Computed properties of MgIrLi2 (P4/mmm)

MgIrLi2 was built from MgIrZn2 (I4/mmm) by replacing Zn by Li, then relaxing it anew from a structure of space group P4/mmm.

How was it computed?
Structure relaxed by PBEsol in the program GPAW. Relaxed separately: the hybrid HSE06 (VASP) and the machine-learned potential PET-MAD-S 1.6.

Computing times, on virtual CPUs of a shared Intel Xeon server
Method | k-points | One run
PBEsol (GPAW) | 10×10×10 | 86 s on 2 CPUs
r2SCAN (GPAW) | 10×10×10 | 2.9 min on 2 CPUs
HSE03 (VASP) | 8×8×8 | not given
HSE06 (VASP) | 8×8×8 | not given
RPA@r2SCAN (VASP) | n/a | not given
PET-MAD-S 1.6 | n/a | under 1 s on 1 CPU
One run is the wall time to compute the 4-atom cell from scratch, at fixed geometry with those k-points, plus any analysis of its bands, orbitals and charges, which differs between methods. HSE03 (VASP) takes its exact exchange from every second k-point along each axis. HSE06 (VASP) takes its exact exchange from every second k-point along each axis. The RPA's time for a cell covers about twenty starts of its program, on the primitive cell and several k-meshes, which count as one run.

A machine-learned potential finds that this structure, once disturbed, distorts and gains at least 73 meV per atom. The Fermi velocity is from interpolated bands, which at times puts it 10 to 20% too low. HSE06 tends to make a metal's bands too wide and its moments too large, so a GGA is often nearer to measurement. The density of states is a broadened average over interpolated bands, and can be 20% or more from the value at the Fermi level itself.

What does the calculation predict?
Property | Method and value
Formation energy (eV/atom) | PBEsol gives −0.005, HSE06 gives −0.114, PET-MAD-S 1.6 gives −0.092
Volume per atom (Å³) | PBEsol gives 14.68, HSE06 gives 14.70, PET-MAD-S 1.6 gives 14.72
Density of states at E_F (states/eV per atom) | PBEsol gives 0.45, HSE06 gives 0.25
Highest phonon at Γ (cm⁻¹) | PBEsol gives 452, PET-MAD-S 1.6 gives 481
Mean Fermi velocity (10⁵ m/s) | PBEsol gives 5.6, HSE06 gives 9.8

It has no band gap in PBEsol. It has none in HSE03 or HSE06 either. With 13×13×13 k-points in place of 10×10×10, PBEsol gives a mean Fermi velocity of 5.1 × 10⁵ m/s.

What is known of its stability?
At 0 K, PBEsol finds it unstable against strain. In PBEsol another structure, of space group F-43m, lies 62 meV/atom lower. The RPA's numerical error is about 5 meV per atom in a crystal with a clear gap and 15 in one without, or at times three times that, so it doesn't resolve smaller differences. In RPA@r2SCAN (VASP), at the PBEsol geometry and so with some strain energy, this crystal's formation energy from the elements is −0.060 eV/atom, and another structure, of space group F-43m, lies 55 meV/atom lower.

Where are the atoms?
The crystal is tetragonal (P4/mmm). Its primitive cell in fractional coordinates:
a, b, c = 3.766, 3.766, 4.142 Å; α, β, γ = 90°, 90°, 90°
Mg 0 0 0
Li 0 0.5 0.5
Li 0.5 0 0.5
Ir 0.5 0.5 0